Trigonal HfPt3S8 from first principles

HfPt3S8 was built from TiPt3S8 (P-3m1; itself made from PtS2 by substitution) by replacing Ti by Hf.

How was it computed?
Our DFT code relaxed the cell in r2SCAN+D3(BJ), with our DFT code's soft PAW datasets, plane waves to 500 eV, Gaussian smearing of 0.1 eV. A copy was also relaxed with the hybrid HSE06+D3(BJ) (VASP).

Computing times, on virtual CPUs of a shared AMD EPYC server
Method | k-points | One run
r2SCAN+D3(BJ) (our DFT code) | 10×10×2 | 87 s on 1 CPU
r2SCAN+D3(BJ) (VASP) | 10×10×2 | not given
r2SCAN+rVV10 (VASP) | 10×10×2 | not given
MVS (VASP) | 10×10×2 | not given
HSEsol (our DFT code) | 6×6×1 | 38 s on 2 CPUs
HSE06+D3(BJ) (VASP) | 4×4×1 | not given
One run is the wall time to compute the 12-atom cell from scratch, at fixed geometry with those k-points, plus any analysis of its bands, orbitals and charges, which differs between methods. Semilocal runs correct the energies, forces and stresses of HSE06+D3(BJ) (VASP) for a coarse k-mesh, and a single run's time leaves them out.

Spin-orbit coupling is left out of the properties listed below, though the crystal holds Pt. The formation energy's elemental references include the S8 molecule. HSE06+D3(BJ) (VASP): In tests on layered crystals, this functional made a layer's own lattice about 1% too small, and put the layers about 3% too close. The HSE06+D3(BJ) k-mesh is coarse, which can put its gap about 0.05 eV off.

Where are the atoms?
data_HfPt3S8
_symmetry_space_group_name_H-M 'P-3m1'
_symmetry_Int_Tables_number 164
_cell_length_a 3.566
_cell_length_b 3.566
_cell_length_c 21.231
_cell_angle_alpha 90
_cell_angle_beta 90
_cell_angle_gamma 120
loop_
_atom_site_label
_atom_site_fract_x
_atom_site_fract_y
_atom_site_fract_z
S1 0.6667 0.3333 0.1802
S2 0.3333 0.6667 0.0572
S3 0.6667 0.3333 0.431
S4 0.3333 0.6667 0.2947
Hf1 0 0 0.5
Pt1 0 0 0
Pt2 0 0 0.2372

What does the calculation predict?
Band gap (eV): r2SCAN+D3(BJ) gives 0.59, HSE06+D3(BJ) gives 0.44
Formation energy (eV/atom): r2SCAN+D3(BJ) gives −0.862, HSE06+D3(BJ) gives −0.857
Volume per atom (Å³): r2SCAN+D3(BJ) gives 19.48, HSE06+D3(BJ) gives 18.01

In r2SCAN+D3(BJ) the gap is indirect; the valence edge is mainly S p; the conduction edge is mainly Hf d. The hybrid HSEsol in our DFT code disagrees on the band gap, giving 0.90 eV. MVS in the program VASP disagrees on the band gap, giving 0.85 eV. The tight-binding model GFN1-xTB has no result, as it relaxes the parent to another structure.

What is known of its stability?
At 0 K, r2SCAN+D3(BJ) finds no imaginary vibration at the zone centre.